Relaxed structures: SnSi7C8

The amount of As in SnSi7C8 was varied, by putting it in place of one C atom (next to 4 Si) in cells of 64 and 16 atoms. In each cell the atoms and the lattice relaxed.

SnSi7C8 (F-43m), relaxed in PBEsol+D3 (GPAW):
{"group": "F-43m", "cell": {"a": 8.881}, "sites": [["C", "16e", 0.1158, 0.1158, 0.6158], ["C", "16e", 0.1249, 0.1249, 0.1249], ["Si", "4c", 0.25, 0.25, 0.25], ["Si", "24f", 0, 0, 0.2515], ["Sn", "4d", 0.25, 0.25, 0.75]]}

SnSi7C8 (F-43m), relaxed in r2SCAN+D3(BJ)-ATM (our DFT code):
{"group": "F-43m", "cell": {"a": 8.871}, "sites": [["C", "16e", 0.1156, 0.1156, 0.6156], ["C", "16e", 0.125, 0.125, 0.125], ["Si", "4c", 0.25, 0.25, 0.25], ["Si", "24f", 0, 0, 0.2519], ["Sn", "4d", 0.25, 0.25, 0.75]]}

As substituting for C (next to 4 Si) in SnSi7C8 (F-43m), 3.12% As, relaxed in r2SCAN (our DFT code):
{"group": "R3m", "cell": {"a": 12.668, "c": 15.506}, "sites": [["As", "3a", 0, 0, 0.6244], ["C", "3a", 0, 0, 0.1154], ["C", "9b", 0.0002, 0.5001, 0.625], ["C", "9b", 0.0846, 0.1693, 0.7949], ["C", "9b", 0.0892, 0.1785, 0.2945], ["C", "9b", 0.1546, 0.0773, 0.9616], ["C", "9b", 0.1667, 0.3334, 0.4492], ["C", "9b", 0.1706, 0.0853, 0.4555], ["C", "18c", 0.084, 0.4171, 0.7915], ["C", "18c", 0.0842, 0.405, 0.2949], ["Si", "3a", 0, 0, 0.7691], ["Si", "9b", 0.0023, 0.5012, 0.7484], ["Si", "9b", 0.0833, 0.1667, 0.9192], ["Si", "9b", 0.0844, 0.1688, 0.4154], ["Si", "9b", 0.1653, 0.0826, 0.0825], ["Si", "9b", 0.1943, 0.0972, 0.5774], ["Si", "18c", 0.0832, 0.415, 0.4165], ["Si", "18c", 0.0861, 0.4177, 0.9171], ["Sn", "3a", 0, 0, 0.2496], ["Sn", "9b", 0.0002, 0.5001, 0.2501]]}

As substituting for C (next to 4 Si) in SnSi7C8 (F-43m), 3.12% As, relaxed in LDA (our DFT code):
{"group": "R3m", "cell": {"a": 12.578, "c": 15.397}, "sites": [["As", "3a", 0, 0, 0.6244], ["C", "3a", 0, 0, 0.1154], ["C", "9b", 0.0002, 0.5001, 0.625], ["C", "9b", 0.0848, 0.1695, 0.7949], ["C", "9b", 0.0893, 0.1785, 0.2945], ["C", "9b", 0.1546, 0.0773, 0.9616], ["C", "9b", 0.1667, 0.3334, 0.4492], ["C", "9b", 0.1704, 0.0852, 0.4553], ["C", "18c", 0.084, 0.4171, 0.7916], ["C", "18c", 0.084, 0.405, 0.295], ["Si", "3a", 0, 0, 0.7695], ["Si", "9b", 0.0024, 0.5012, 0.7483], ["Si", "9b", 0.0834, 0.1669, 0.9192], ["Si", "9b", 0.0843, 0.1686, 0.4155], ["Si", "9b", 0.1654, 0.0827, 0.0826], ["Si", "9b", 0.1947, 0.0973, 0.5772], ["Si", "18c", 0.0831, 0.4151, 0.4166], ["Si", "18c", 0.0863, 0.4177, 0.917], ["Sn", "3a", 0, 0, 0.2495], ["Sn", "9b", 0.0002, 0.5001, 0.2501]]}

As substituting for C (next to 4 Si) in SnSi7C8 (F-43m), 3.12% As, relaxed in r2SCAN+D3(BJ)-ATM (our DFT code):
{"group": "R3m", "cell": {"a": 12.637, "c": 15.467}, "sites": [["As", "3a", 0, 0, 0.6244], ["C", "3a", 0, 0, 0.1154], ["C", "9b", 0.0002, 0.5001, 0.625], ["C", "9b", 0.0847, 0.1693, 0.7949], ["C", "9b", 0.0893, 0.1785, 0.2945], ["C", "9b", 0.1546, 0.0773, 0.9616], ["C", "9b", 0.1667, 0.3334, 0.4491], ["C", "9b", 0.1705, 0.0852, 0.4554], ["C", "18c", 0.084, 0.4171, 0.7915], ["C", "18c", 0.0842, 0.405, 0.2949], ["Si", "3a", 0, 0, 0.7692], ["Si", "9b", 0.0023, 0.5012, 0.7484], ["Si", "9b", 0.0834, 0.1667, 0.9192], ["Si", "9b", 0.0844, 0.1688, 0.4154], ["Si", "9b", 0.1653, 0.0826, 0.0826], ["Si", "9b", 0.1943, 0.0972, 0.5774], ["Si", "18c", 0.0832, 0.415, 0.4166], ["Si", "18c", 0.0861, 0.4177, 0.9171], ["Sn", "3a", 0, 0, 0.2496], ["Sn", "9b", 0.0002, 0.5001, 0.2501]]}

As substituting for C (next to 4 Si) in SnSi7C8 (F-43m), 12.5% As, relaxed in r2SCAN (our DFT code):
{"group": "R3m", "cell": {"a": 6.476, "c": 15.865}, "sites": [["As", "3a", 0, 0, 0.8749], ["C", "3a", 0, 0, 0.3842], ["C", "9b", 0.1678, 0.3356, 0.7089], ["C", "9b", 0.1773, 0.3545, 0.2044], ["Si", "3a", 0, 0, 0.7323], ["Si", "9b", 0.0473, 0.5236, 0.2553], ["Si", "9b", 0.1679, 0.3358, 0.0843], ["Sn", "3a", 0, 0, 0.2499]]}

As substituting for C (next to 4 Si) in SnSi7C8 (F-43m), 12.5% As, relaxed in LDA (our DFT code):
{"group": "R3m", "cell": {"a": 6.427, "c": 15.754}, "sites": [["As", "3a", 0, 0, 0.8748], ["C", "3a", 0, 0, 0.3843], ["C", "9b", 0.1678, 0.3356, 0.7089], ["C", "9b", 0.1772, 0.3543, 0.2044], ["Si", "3a", 0, 0, 0.7324], ["Si", "9b", 0.0467, 0.5233, 0.2554], ["Si", "9b", 0.1677, 0.3354, 0.0841], ["Sn", "3a", 0, 0, 0.25]]}

As substituting for C (next to 4 Si) in SnSi7C8 (F-43m), 12.5% As, relaxed in PBEsol+D3 (GPAW):
{"group": "R3m", "cell": {"a": 6.463, "c": 15.845}, "sites": [["As", "3a", 0, 0, 0.8749], ["C", "3a", 0, 0, 0.3841], ["C", "9b", 0.168, 0.3361, 0.709], ["C", "9b", 0.1768, 0.3536, 0.2044], ["Si", "3a", 0, 0, 0.7323], ["Si", "9b", 0.047, 0.5235, 0.2555], ["Si", "9b", 0.1676, 0.3352, 0.0841], ["Sn", "3a", 0, 0, 0.2501]]}

As substituting for C (next to 4 Si) in SnSi7C8 (F-43m), 12.5% As, relaxed in r2SCAN+D3(BJ)-ATM (our DFT code):
{"group": "R3m", "cell": {"a": 6.458, "c": 15.823}, "sites": [["As", "3a", 0, 0, 0.8749], ["C", "3a", 0, 0, 0.3842], ["C", "9b", 0.1679, 0.3358, 0.709], ["C", "9b", 0.1772, 0.3544, 0.2044], ["Si", "3a", 0, 0, 0.7323], ["Si", "9b", 0.0473, 0.5237, 0.2553], ["Si", "9b", 0.1679, 0.3357, 0.0842], ["Sn", "3a", 0, 0, 0.25]]}
